Computed properties of Lu3Sc3Al2N (Fmm2)

This crystal was built from Sc6Al2N (Fm-3m) by replacing 50% of the Sc by Lu in an ordered pattern.

Method
We optimised the atoms and lattice with plane-wave r2SCAN, keeping the symmetry. For comparison we relaxed it with the hybrid HSE06, PBEsol and the machine-learned potential PET-OMAD-S.

Computing times, on virtual CPUs of a shared AMD EPYC server
Method | k-points | One run
r2SCAN | 7×7×7 | 2.1 min on 1 CPU
PBEsol | 7×7×7 | 73 s on 1 CPU
r2SCAN+SOC | 7×7×7 | 2.2 min on 8 CPUs
HSE06 | 7×7×7 | 67 s on 12 CPUs
PET-OMAD-S | n/a | under 1 s on 1 CPU
One run is the wall time to compute the 9-atom cell from scratch, at fixed geometry with those k-points, plus any analysis of its bands, orbitals and charges, which differs between methods.

HSE06 tends to make a metal's bands too wide and its moments too large, so a GGA is often nearer to measurement. The density of states is a broadened average over interpolated bands, and can be 20% or more from the value at the Fermi level itself.

Structure
{"space_group": "Fmm2 (No. 42)", "abc_angstrom": [8.974, 9.164, 9.08], "angles": [90, 90, 90], "sites": [["N", "4a", 0, 0, 0.0054], ["Al", "8b", 0.25, 0.25, 0.2499], ["Lu", "8c", 0, 0.2505, 0.4994], ["Lu", "4a", 0, 0, 0.7523], ["Sc", "4a", 0, 0, 0.2441], ["Sc", "8d", 0.2574, 0, 0.4999]]}

Properties
Property | r2SCAN | HSE06 | PBEsol | PET-OMAD-S
Formation energy (eV/atom) | −0.701 | −0.659 | −0.659 | −0.648
Volume per atom (Å³) | 20.74 | 21.06 | 20.17 | 20.28
Bulk modulus (GPa) | 78 | n/a | 78 | 74
Density of states within 0.4 eV of E_F (states/eV per atom) | 0.79 | 0.68 | 0.78 | n/a
Shear modulus (GPa) | 53 | n/a | 55 | 44
Debye temperature from elasticity (K) | 344 | n/a | 346 | 313

It has no band gap in r2SCAN, and the states at the Fermi level are mainly Sc d and Lu d. It has none in HSE06 either.

Stability
At 0 K, PBEsol finds no imaginary vibration at the zone centre. Its r2SCAN energy of mixing from Sc6Al2N and Lu6Al2N in the Fm-3m structure is +7 meV/atom.